Relaxed structures: ZrTa2C3

Films of ZrTa2C3 were cut with (10-10) or (11-20) faces. Each has the bulk's composition, and bare surfaces. Indices refer to the conventional cell of the ordered crystal (P-3m1). On the cubic axes of the simpler crystal in which Zr and Ta aren't told apart, (10-10) is of the type {211} and (11-20) is of the type {110}. The in-plane lattice was held at the bulk's, and all atoms relaxed.

The (10-10) surface of ZrTa2C3 (P-3m1), 11.0 Å film, relaxed in r2SCAN:
24
Lattice="3.2065 0 0 0 7.8704 0 0 0 23.1177" pbc="T T F"
C 0 5.313 6.636
Ta 0 1.235 6.75
Zr 1.603 4.06 7.256
C 1.603 0.08 7.424
Ta 0 6.528 8.195
C 0 2.504 8.293
C 1.603 5.308 9.203
Ta 1.603 1.276 9.373
Zr 0 3.937 10.146
C 0 0.006 10.203
Ta 1.603 6.568 11.003
C 1.603 2.538 11.113
C 0 5.332 12.005
Ta 0 1.303 12.115
C 1.603 7.864 12.915
Zr 1.603 3.933 12.972
Ta 0 6.594 13.745
C 0 2.563 13.914
C 1.603 5.366 14.824
Ta 1.603 1.343 14.923
C 0 7.79 15.694
Zr 0 3.81 15.862
Ta 1.603 6.636 16.368
C 1.603 2.557 16.481

The (11-20) surface of ZrTa2C3 (P-3m1), 9.6 Å film, relaxed in r2SCAN:
36
Lattice="7.8704 0 0 0 5.5539 0 0 0 20.9656" pbc="T T F"
C 2.474 0.844 6.493
C 0 2.777 6.546
Zr 3.935 2.777 6.475
C 5.397 4.71 6.493
Ta 6.615 0.917 6.7
Ta 1.255 4.637 6.7
Zr 3.935 0 8.012
Ta 1.327 1.837 7.989
C 5.315 1.87 8.01
C 2.556 3.684 8.01
Ta 6.544 3.717 7.989
C 0 0 8.104
C 2.532 0.918 9.685
Ta 6.593 0.932 9.694
C 0 2.777 9.687
Zr 3.935 2.777 9.663
Ta 1.277 4.622 9.694
C 5.338 4.636 9.685
C 0 0 11.279
Zr 3.935 0 11.303
Ta 1.277 1.845 11.271
C 5.338 1.859 11.281
C 2.532 3.695 11.281
Ta 6.593 3.709 11.271
C 0 2.777 12.862
C 2.556 0.907 12.955
Ta 6.544 0.94 12.977
Zr 3.935 2.777 12.953
Ta 1.327 4.614 12.977
C 5.315 4.647 12.955
Ta 1.255 1.86 14.266
Ta 6.615 3.694 14.266
C 0 0 14.42
Zr 3.935 0 14.491
C 5.397 1.933 14.472
C 2.474 3.621 14.472

The (11-20) surface of ZrTa2C3 (P-3m1), 9.6 Å film, relaxed in PBEsol:
36
Lattice="7.8256 0 0 0 5.5181 0 0 0 20.9656" pbc="T T F"
C 2.462 0.841 6.512
Zr 3.913 2.759 6.512
C 5.363 4.677 6.512
C 0 2.759 6.554
Ta 6.577 0.913 6.717
Ta 1.249 4.605 6.717
Zr 3.913 0 8.034
Ta 1.315 1.827 8.025
C 5.28 1.856 8.034
C 2.545 3.662 8.034
Ta 6.511 3.692 8.025
C 0 0 8.119
C 2.523 0.912 9.685
Ta 6.553 0.928 9.698
C 0 2.759 9.683
Zr 3.913 2.759 9.671
Ta 1.273 4.59 9.698
C 5.303 4.606 9.685
C 0 0 11.282
Zr 3.913 0 11.294
Ta 1.273 1.831 11.267
C 5.303 1.847 11.28
C 2.523 3.671 11.28
Ta 6.553 3.687 11.267
C 0 2.759 12.846
C 2.545 0.903 12.931
Ta 6.511 0.932 12.94
Zr 3.913 2.759 12.931
Ta 1.315 4.586 12.94
C 5.28 4.615 12.931
Ta 1.249 1.846 14.249
Ta 6.577 3.672 14.249
C 0 0 14.412
Zr 3.913 0 14.454
C 5.363 1.918 14.454
C 2.462 3.601 14.454
